Relaxed structures: Zr3C2

The amount of Hf in Zr3C2 was varied, by putting it in place of one Zr atom in cells of 20 and 10 atoms. In each cell the atoms and the lattice relaxed.

Hf substituting for Zr in Zr3C2 (R-3c), 8.33% Hf, relaxed in PBEsol (VASP):
{"group": "C2", "cell": {"a": 9.872, "b": 5.693, "c": 11.199, "beta": 107.26}, "sites": [["C", "4c", 0.0429, 0.623, 0.6314], ["C", "4c", 0.0445, 0.1247, 0.1326], ["C", "4c", 0.2032, 0.127, 0.6164], ["C", "4c", 0.2067, 0.6248, 0.118], ["Hf", "2b", 0, 0.3027, 0.5], ["Zr", "2a", 0, 0.7994, 0], ["Zr", "4c", 0.0863, 0.9622, 0.7492], ["Zr", "4c", 0.0889, 0.4623, 0.2507], ["Zr", "4c", 0.1625, 0.2872, 0], ["Zr", "4c", 0.1631, 0.7878, 0.5002], ["Zr", "4c", 0.249, 0.4501, 0.75]]}

Hf substituting for Zr in Zr3C2 (R-3c), 16.7% Hf, relaxed in PBEsol (VASP):
10
Lattice="-2.8409 -4.9325 -0.0145 2.8409 -4.9325 -0.0145 -2.8409 1.6597 5.346" pbc="T T T"
C -0.013 -6.571 0.051
Zr -0.993 -8.217 1.311
Zr -0.927 -4.885 1.322
Zr -0.927 -1.684 1.329
C -2.854 -4.931 2.586
C 0.01 -3.296 2.748
Zr -1.917 -6.528 3.988
Zr -1.917 -3.313 3.995
Hf -1.836 0.012 4.006
C -2.831 -1.613 5.249
